Relaxed structures: SbVS4

Biaxial strain was applied to SbVS4 in the (0001) plane. Positive strain is tensile. Indices refer to the conventional cell of the ordered crystal (P3m1). The atoms and the rest of the lattice relaxed, so that the only stress is the imposed one.

SbVS4 (P3m1), -1% biaxial strain in the (0001) plane, spin-polarized, relaxed in PBE+D3(BJ) (VASP):
{"group": "P3m1", "cell": {"a": 3.434, "c": 11.525}, "sites": [["S", "1a", 0, 0, 0.7667], ["S", "1b", "1/3", "2/3", 0.0093], ["S", "1b", "1/3", "2/3", 0.4807], ["S", "1c", "2/3", "1/3", 0.2433], ["Sb", "1c", "2/3", "1/3", 0.6237], ["V", "1a", 0, 0, 0.1264]]}

SbVS4 (P3m1), -2% biaxial strain in the (0001) plane, spin-polarized, relaxed in PBE+D3(BJ) (VASP):
{"group": "P3m1", "cell": {"a": 3.399, "c": 11.595}, "sites": [["S", "1a", 0, 0, 0.7671], ["S", "1b", "1/3", "2/3", 0.0086], ["S", "1b", "1/3", "2/3", 0.4806], ["S", "1c", "2/3", "1/3", 0.2437], ["Sb", "1c", "2/3", "1/3", 0.6239], ["V", "1a", 0, 0, 0.1262]]}

SbVS4 (P3m1), -3% biaxial strain in the (0001) plane, spin-polarized, relaxed in PBE+D3(BJ) (VASP):
{"group": "P3m1", "cell": {"a": 3.364, "c": 11.656}, "sites": [["S", "1a", 0, 0, 0.7676], ["S", "1b", "1/3", "2/3", 0.0077], ["S", "1b", "1/3", "2/3", 0.4803], ["S", "1c", "2/3", "1/3", 0.2443], ["Sb", "1c", "2/3", "1/3", 0.624], ["V", "1a", 0, 0, 0.1261]]}

SbVS4 (P3m1), -3% biaxial strain in the (0001) plane, other dimensions held, spin-polarized, relaxed in PBE+D3(BJ) (VASP):
{"group": "P3m1", "cell": {"a": 3.364, "c": 11.448}, "sites": [["S", "1a", 0, 0, 0.7698], ["S", "1b", "1/3", "2/3", 0.0061], ["S", "1b", "1/3", "2/3", 0.4781], ["S", "1c", "2/3", "1/3", 0.246], ["Sb", "1c", "2/3", "1/3", 0.624], ["V", "1a", 0, 0, 0.1261]]}
